NaCr2O4 (Pnma)

The starting structure is Materials Project mp-759090.

VASP relaxed the atoms and the lattice in PBE+U, with PBE PAW potentials (O, Na_pv, Cr_pv), a 520 eV cutoff, Gaussian smearing of 0.05 eV, U = 3.7 eV on Cr d and 3×8×2 k-points along the computed cell's own vectors. r2SCAN was run once at that geometry, with no U, from the same starting spins. Its potential for Cr has the 3p shell in the core. The spins are collinear and spin–orbit coupling is left out, so no moment has an orbital part. An atom's moment is the part within a sphere round it, so the atoms' moments needn't add up to the cell's. In a test, such moments on V to Ni lay typically 0.2 to 0.4 μB from measured ordered moments. In a test, a search of spin orders like the one below ended with antiparallel spins for three in four known antiferromagnets, and with parallel ones for seven in eight ferromagnets.

Computing times, on virtual CPUs of a shared server
Method | k-points | Work | Runs | Total CPU time
PBE+U (VASP) | 3×8×2 | 1 cell of 28 atoms, relaxed | 6 | 5.6 h
r2SCAN (VASP) | 3×8×2 | 1 cell of 28 atoms, fixed geometry | 1 | 74 min
A total includes any relaxation, mostly from another method's geometry, and further runs for band edges, spin states, other properties or references, whose cells and meshes can differ.

In a metal, r2SCAN tends to overstate moments. The PBE+U formation energy is against the pure elements, each relaxed by the same method but with no U on Cr. It includes the fitted corrections of Wang et al. (2021) that the Materials Project uses: −0.687 eV for each O and −1.999 eV for each Cr. In a test on known compounds, such values lay typically 0.05 eV per atom from measured enthalpies, and over 0.18 in one case of ten. It doesn't show whether the crystal is stable against other compounds.

The crystal is orthorhombic, Pnma (No. 62), with a = 8.998 Å, b = 2.985 Å, c = 10.780 Å. These and the sites are of the conventional cell, and the computed one has 28 atoms.

Element | Site | Position | Spin moment in PBE+U (μB) | Spin moment in r2SCAN (μB)
O | 4c | 0.0166, 3/4, 0.2874 | −0.09 | −0.06
O | 4c | 0.0763, 1/4, 0.0747 | −0.08 | −0.04
O | 4c | 0.3897, 1/4, 0.0156 | −0.12 | −0.08
O | 4c | 0.2874, 1/4, 0.3567 | −0.17 | −0.11
Na | 4c | 0.2447, 1/4, 0.6527 | 0.00 | 0.00
Cr | 4c | 0.0655, 1/4, 0.8907 | 2.88 | 2.74
Cr | 4c | 0.0777, 1/4, 0.3939 | 2.50 | 2.45

Property | Method and value
Net spin moment of the 28-atom cell | PBE+U gives 20.00 μB, r2SCAN gives 20.00 μB
Formation energy | PBE+U gives −2.186 eV/atom
Volume | PBE+U gives 10.34 Å³ per atom

In PBE+U the state given has parallel spins, and no gap or one of under 0.1 eV. Its spins started with sizes of 4 μB on Cr. The crystal was first relaxed from a start with parallel spins, and two other patterns of signs were then tried at that geometry. The first state is the one given. The nearest other had antiparallel spins that cancel, and lay 13 meV per atom of Cr above it. An order that wasn't tried may lie lower. The relaxation kept the symmetry of the atoms and their starting spins. Any distortions of under 0.02 Å were then averaged out.

The measured lattice constant b is 2.91279 Å at 300 K (Nocerino et al., 2022), while PBE+U gives 2.985 Å. The measured lattice constant a is 9.01556 Å at 300 K (Nocerino et al., 2022), while PBE+U gives 8.998 Å. The measured lattice constant c is 10.3428 Å at 5 K (Nocerino et al., 2022), while PBE+U gives 10.780 Å.